Relaxed structures: LiF

Films of LiF with (001) faces were cut to different thicknesses. Each has the bulk's composition, and bare surfaces. The in-plane lattice was held at the bulk's, and all atoms relaxed.

The (001) surface of LiF (Fm-3m), 4.0 Å film, relaxed in PBEsol (VASP):
4
Lattice="2.8305 0 0 0 2.8305 0 0 0 15.0015" pbc="T T F"
F 0 0 6.474
Li 1.415 1.415 6.551
Li 0 0 8.451
F 1.415 1.415 8.528

The (001) surface of LiF (Fm-3m), 10.0 Å film, relaxed in PBEsol (VASP):
10
Lattice="2.8305 0 0 0 2.8305 0 0 0 21.006" pbc="T T F"
F 0 0 6.464
Li 1.415 1.415 6.527
Li 0 0 8.485
F 1.415 1.415 8.496
F 0 0 10.503
Li 1.415 1.415 10.503
Li 0 0 12.521
F 1.415 1.415 12.51
F 0 0 14.541
Li 1.415 1.415 14.479

The (001) surface of LiF (Fm-3m), 16.0 Å film, relaxed in PBEsol (VASP):
16
Lattice="2.8305 0 0 0 2.8305 0 0 0 27.0105" pbc="T T F"
F 0 0 6.45
Li 1.415 1.415 6.513
Li 0 0 8.471
F 1.415 1.415 8.482
F 0 0 10.488
Li 1.415 1.415 10.49
Li 0 0 12.499
F 1.415 1.415 12.5
F 0 0 14.511
Li 1.415 1.415 14.511
Li 0 0 16.52
F 1.415 1.415 16.522
F 0 0 18.528
Li 1.415 1.415 18.54
Li 0 0 20.497
F 1.415 1.415 20.56

The (001) surface of LiF (Fm-3m), 22.0 Å film, relaxed in PBEsol (VASP):
22
Lattice="2.8305 0 0 0 2.8305 0 0 0 33.0149" pbc="T T F"
F 0 0 6.458
Li 1.415 1.415 6.52
Li 0 0 8.48
F 1.415 1.415 8.489
F 0 0 10.493
Li 1.415 1.415 10.496
Li 0 0 12.501
F 1.415 1.415 12.501
F 0 0 14.505
Li 1.415 1.415 14.505
Li 0 0 16.507
F 1.415 1.415 16.507
F 0 0 18.51
Li 1.415 1.415 18.51
Li 0 0 20.514
F 1.415 1.415 20.514
F 0 0 22.522
Li 1.415 1.415 22.519
Li 0 0 24.535
F 1.415 1.415 24.525
Li 1.415 1.415 26.495
F 0 0 26.557
